RbLiCrO3 (Cmcm)

The starting structure is that of CsNaTiO3 (Cmcm), with Ti replaced by Cr, Cs replaced by Rb, and Na replaced by Li.

Method
VASP relaxed the atoms and the lattice in PBE+U, with PBE PAW potentials (Li_sv, O, Cr_pv, Rb_sv), a 520 eV cutoff, Gaussian smearing of 0.05 eV, U = 3.7 eV on Cr d and 5×5×4 k-points along the computed cell's own vectors. r2SCAN was run once at that geometry, with no U, from the same starting spins. Its potential for Cr has the 3p shell in the core. The spins are collinear and spin–orbit coupling is left out, so no moment has an orbital part. An atom's moment is the part within a sphere round it, so the atoms' moments needn't add up to the cell's. In a test, such moments on V to Ni lay typically 0.2 to 0.4 μB from measured ordered moments. In a test, a search of spin orders like the one below ended with antiparallel spins for three in four known antiferromagnets, and with parallel ones for seven in eight ferromagnets.

Computing times, on virtual CPUs of a shared server
Method | k-points | Work | Runs | Total CPU time
PBE+U (VASP) | 5×5×4 | 1 cell of 12 atoms, relaxed | 6 | 2.5 h
r2SCAN (VASP) | 5×5×4 | 1 cell of 12 atoms, fixed geometry | 1 | 21 min
A total includes any relaxation, mostly from another method's geometry, and further runs for band edges, spin states, other properties or references, whose cells and meshes can differ.

A machine-learned potential finds that the relaxed structure, once disturbed, distorts and gains about 52 meV per atom or more. The PBE+U formation energy is against the pure elements, each relaxed by the same method but with no U on Cr. It includes the fitted corrections of Wang et al. (2021) that the Materials Project uses: −0.687 eV for each O and −1.999 eV for each Cr. In a test on known compounds, such values lay typically 0.05 eV per atom from measured enthalpies, and over 0.18 in one case of ten. It doesn't show whether the crystal is stable against other compounds.

Structure
The crystal is orthorhombic (Cmcm). Its 12-atom cell in extended XYZ format, in Å:
12
Lattice="2.8124 -5.1604 0 2.8124 5.1604 0 0 0 5.4982" pbc="T T T"
Li 2.812 -0.717 4.124
Li 2.812 0.717 1.375
O 2.812 -2.888 4.124
O 1.279 0 2.749
O 4.346 0 0
O 1.279 0 0
O 4.346 0 2.749
O 2.812 2.888 1.375
Cr 2.812 -4.634 4.124
Cr 2.812 4.634 1.375
Rb 2.812 -2.363 1.375
Rb 2.812 2.363 4.124

Spin moments in μB, in the same order of atoms:
PBE+U: 0.00 0.00 −0.07 −0.04 −0.04 −0.04 −0.04 −0.07 2.12 2.12 0.00 0.00
r2SCAN: 0.00 0.00 −0.04 −0.02 −0.02 −0.02 −0.02 −0.04 2.03 2.03 0.00 0.00

Results
Property | Method and value
Net spin moment of the 12-atom cell | PBE+U gives 4.00 μB, r2SCAN gives 4.00 μB
Formation energy | PBE+U gives −2.033 eV/atom
Volume | PBE+U gives 13.30 Å³ per atom

In PBE+U the state given has parallel spins, and a gap at the computed k-points. Its spins started with sizes of 4 μB on Cr. The crystal was first relaxed from a start with parallel spins, and two other patterns of signs were then tried at that geometry. The first state is the one given. The nearest other had antiparallel spins that cancel, and lay 1 meV per atom of Cr above it. So small a difference leaves the true order open. The relaxation kept the symmetry of the atoms and their starting spins. Any distortions of under 0.02 Å were then averaged out.